Relaxed structures: CoCuRh4O8

A uniaxial stress strained CoCuRh4O8 along [001]. Positive strain is tensile. The atoms and the rest of the lattice relaxed, so that the only stress is the imposed one.

CoCuRh4O8 (F-43m), -0.75% uniaxial strain along [001], spin-polarized, relaxed in PBEsol (VASP):
{"group": "I-4m2", "cell": {"a": 5.992, "c": 8.384}, "sites": [["Co", "2d", 0, 0.5, 0.75], ["Cu", "2b", 0, 0, 0.5], ["O", "8i", 0, 0.2336, 0.8813], ["O", "8i", 0, 0.2743, 0.3653], ["Rh", "8i", 0, 0.2497, 0.1249]]}

CoCuRh4O8 (F-43m), -1.5% uniaxial strain along [001], spin-polarized, relaxed in PBEsol (VASP):
{"group": "I-4m2", "cell": {"a": 6.01, "c": 8.321}, "sites": [["Co", "2d", 0, 0.5, 0.75], ["Cu", "2b", 0, 0, 0.5], ["O", "8i", 0, 0.2324, 0.88], ["O", "8i", 0, 0.2758, 0.3671], ["Rh", "8i", 0, 0.2497, 0.1249]]}

CoCuRh4O8 (F-43m), -2.25% uniaxial strain along [001], spin-polarized, relaxed in PBEsol (VASP):
{"group": "I-4m2", "cell": {"a": 6.028, "c": 8.257}, "sites": [["Co", "2d", 0, 0.5, 0.75], ["Cu", "2b", 0, 0, 0.5], ["O", "8i", 0, 0.2312, 0.8786], ["O", "8i", 0, 0.2772, 0.3688], ["Rh", "8i", 0, 0.2497, 0.125]]}

CoCuRh4O8 (F-43m), -2.25% uniaxial strain along [001], other dimensions held, spin-polarized, relaxed in PBEsol (VASP):
{"group": "I-4m2", "cell": {"a": 5.973, "c": 8.257}, "sites": [["Co", "2d", 0, 0.5, 0.75], ["Cu", "2b", 0, 0, 0.5], ["O", "8i", 0, 0.2331, 0.8792], ["O", "8i", 0, 0.2748, 0.3681], ["Rh", "8i", 0, 0.2496, 0.1249]]}
